Crystal record: BaSr5Si2O10 (Fmm2)

BaSr5Si2O10 was derived from Ba3SiO5 (I4/mcm) by replacing 83.3% of the Ba by Sr in an ordered pattern.

We optimised the atoms and lattice with plane-wave r2SCAN in our DFT code, keeping the symmetry. We then ran the hybrid HSE06 (our DFT code) on the result. For comparison we relaxed it with PBEsol (our DFT code).

Computing times, on virtual CPUs of a shared AMD EPYC server
Method | k-points | One run
r2SCAN (our DFT code) | 4×4×4 | 72 s on 1 CPU
PBEsol (our DFT code) | 4×4×4 | 53 s on 1 CPU
r2SCAN+D3(BJ) (our DFT code) | 4×4×4 | 32 s on 1 CPU
HSE06 (our DFT code) | 2×2×2 | 48 s on 1 CPU
HSE03 (VASP) | 2×2×2 | not given
One run is the wall time to compute the 18-atom cell from scratch, at fixed geometry with those k-points, plus any analysis of its bands, orbitals and charges, which differs between methods.

A static permittivity above about 25 can be sensitive to the pseudopotential for Ba. Programs then differ by 10 to 40%, and two that agree can share an error.

data_BaSr5Si2O10
_symmetry_space_group_name_H-M 'Fmm2'
_symmetry_Int_Tables_number 42
_cell_length_a 9.825
_cell_length_b 10.851
_cell_length_c 9.956
_cell_angle_alpha 90
_cell_angle_beta 90
_cell_angle_gamma 90
loop_
_atom_site_label
_atom_site_fract_x
_atom_site_fract_y
_atom_site_fract_z
O1 0.2443 0 0.2451
O2 0.1328 0.159 0.4852
O3 0 0.3554 0.3863
O4 0 0.1792 0.1455
Si1 0 0.2512 0.0011
Sr1 0.25 0.25 0.2583
Sr2 0.3146 0 0.4977
Sr3 0 0 0.3131
Ba1 0 0 0.6783

Property | Method and value
Band gap (eV) | r2SCAN gives 4.32, HSE06 gives 5.22, PBEsol gives 3.57
Formation energy (eV/atom) | r2SCAN gives −3.184, PBEsol gives −3.002
Volume per atom (Å³) | r2SCAN gives 14.74, PBEsol gives 14.48
Mean static permittivity | r2SCAN gives 23.5, PBEsol gives 32.4
Bulk modulus (GPa) | PBEsol gives 77

In r2SCAN the gap is direct; the valence edge is mainly O p; the conduction edge is mainly Sr s and O s.

At 0 K, r2SCAN finds no imaginary vibration at the zone centre. Its r2SCAN energy of mixing from Ba3SiO5 and Sr3SiO5 in the I4/mcm structure is +23 meV/atom.